Relaxed structures: PtNi3Si4

The amount of Ge in PtNi3Si4 was varied, by putting it in place of one Si atom (next to 6 Ni, 1 Pt and 6 Si) in cells of 32, 16 and 8 atoms. In each cell the atoms and the lattice relaxed.

Ge substituting for Si (next to 6 Ni, 1 Pt and 6 Si) in PtNi3Si4 (R3), 6.25% Ge, relaxed in LDA (VASP):
{"group": "R3", "cell": {"a": 13.014, "c": 7.807}, "sites": [["Ge", "3a", 0, 0, 0.6915], ["Ni", "9b", 0.0214, 0.6347, 0.8872], ["Ni", "9b", 0.0237, 0.1583, 0.8891], ["Ni", "9b", 0.0344, 0.2184, 0.2217], ["Ni", "9b", 0.1856, 0.4679, 0.2194], ["Pt", "3a", 0, 0, 0.3472], ["Pt", "9b", 0.165, 0.8281, 0.6842], ["Si", "9b", 0.043, 0.3438, 0.4395], ["Si", "9b", 0.0469, 0.8469, 0.44], ["Si", "9b", 0.1264, 0.1158, 0.0942], ["Si", "9b", 0.153, 0.7002, 0.44], ["Si", "9b", 0.1694, 0.8302, 0.0052]]}

Ge substituting for Si (next to 6 Ni, 1 Pt and 6 Si) in PtNi3Si4 (R3), 12.5% Ge, relaxed in LDA (VASP):
{"group": "R3", "cell": {"a": 6.508, "c": 15.721}, "sites": [["Ge", "3a", 0, 0, 0.3419], ["Ni", "9b", 0.0329, 0.4051, 0.1114], ["Ni", "9b", 0.0353, 0.2557, 0.9435], ["Pt", "3a", 0, 0, 0.179], ["Pt", "3a", 0, 0, 0.6706], ["Si", "3a", 0, 0, 0.8343], ["Si", "9b", 0.0907, 0.691, 0.7208], ["Si", "9b", 0.0984, 0.6908, 0.2157]]}

Ge substituting for Si (next to 6 Ni, 1 Pt and 6 Si) in PtNi3Si4 (R3), 25% Ge, relaxed in LDA (VASP):
{"group": "R3", "cell": {"a": 6.454, "c": 8.092}, "sites": [["Ge", "3a", 0, 0, 0.6677], ["Ni", "9b", 0.1005, 0.7003, 0.5575], ["Pt", "3a", 0, 0, 0.3442], ["Si", "9b", 0.0286, 0.2628, 0.1052]]}
